Relaxed structures: PtPdSi2

The amount of Ge in strained PtPdSi2 was varied, by putting it in place of one Si atom (site 1 of 2) in cells of 32, 16 and 8 atoms. In each cell the atoms and the lattice normal to the strained plane relaxed.

Ge substituting for Si (site 1 of 2) in PtPdSi2 (P21/m), under -3% of biaxial strain in the (010) plane (on the ordered crystal's own axes), 6.25% Ge, relaxed in PBEsol:
32
Lattice="-5.7876 -5.3761 0 -5.8101 5.3764 0 -0.0113 5.3763 -7.402" pbc="T T T"
Pd -7.655 2.7 -6.477
Ge -5.259 3.602 -6.477
Pt -6.94 5.421 -6.477
Pt -1.125 5.4 -6.477
Si -9.24 6.314 -6.477
Si -3.459 6.303 -6.477
Pd -7.638 8.097 -6.477
Si -5.297 9.01 -6.477
Pt -4.69 -0.023 -4.634
Si -6.335 1.729 -4.627
Pd -3.962 2.648 -4.561
Pd -9.795 2.674 -4.627
Si -8.175 4.443 -4.632
Si -2.381 4.444 -4.623
Pt -4.697 5.368 -4.598
Si -6.345 7.124 -4.623
Si -5.27 -1.737 -2.781
Pt -6.908 0.025 -2.778
Si -9.222 0.933 -2.771
Si -3.424 0.933 -2.78
Pd -7.607 2.715 -2.798
Pd -1.808 2.714 -2.753
Si -5.281 3.639 -2.77
Pt -6.919 5.401 -2.774
Pd -3.951 -2.728 -0.99
Pt -4.685 -0.008 -0.954
Si -6.323 -3.648 -0.924
Si -8.164 -0.933 -0.92
Si -2.37 -0.933 -0.928
Pt -10.488 -0.023 -0.918
Si -6.333 1.748 -0.928
Pd -3.996 2.674 -0.924

Ge substituting for Si (site 1 of 2) in PtPdSi2 (P21/m), under -3% of biaxial strain in the (010) plane (on the ordered crystal's own axes), 12.5% Ge, relaxed in PBEsol:
16
Lattice="0.0113 -5.3763 3.716 -0.0113 5.3763 3.716 -5.7988 0.0001 -3.716" pbc="T T T"
Pt -4.684 -0.008 -0.958
Si -3.42 -4.429 0.929
Pd -1.824 -2.651 0.929
Ge -5.237 -1.769 0.929
Pt -1.116 0.025 0.929
Si -3.436 0.919 0.929
Pd -1.824 2.7 0.929
Si -5.291 3.64 0.929
Pd -3.969 2.657 2.722
Si -0.532 -3.642 2.773
Si -2.365 -0.934 2.794
Pt -4.684 -0.008 2.816
Si -0.543 1.734 2.801
Si -2.376 4.443 2.78
Pd -3.958 -2.719 2.852
Pt -1.132 0.045 4.645

Ge substituting for Si (site 1 of 2) in PtPdSi2 (P21/m), under -3% of biaxial strain in the (010) plane (on the ordered crystal's own axes), 25% Ge, relaxed in PBEsol:
8
Lattice="0 0 -3.742 0.0113 -5.3763 0 -5.7988 0.0001 0" pbc="T T T"
Pt -1.129 -5.33 -2.807
Si -3.43 -4.44 -2.807
Pd -1.827 -2.663 -2.807
Ge -5.247 -1.762 -2.807
Pt -4.667 -5.37 -0.936
Si -0.549 -3.654 -0.936
Pd -3.93 -2.729 -0.936
Si -2.36 -0.932 -0.936
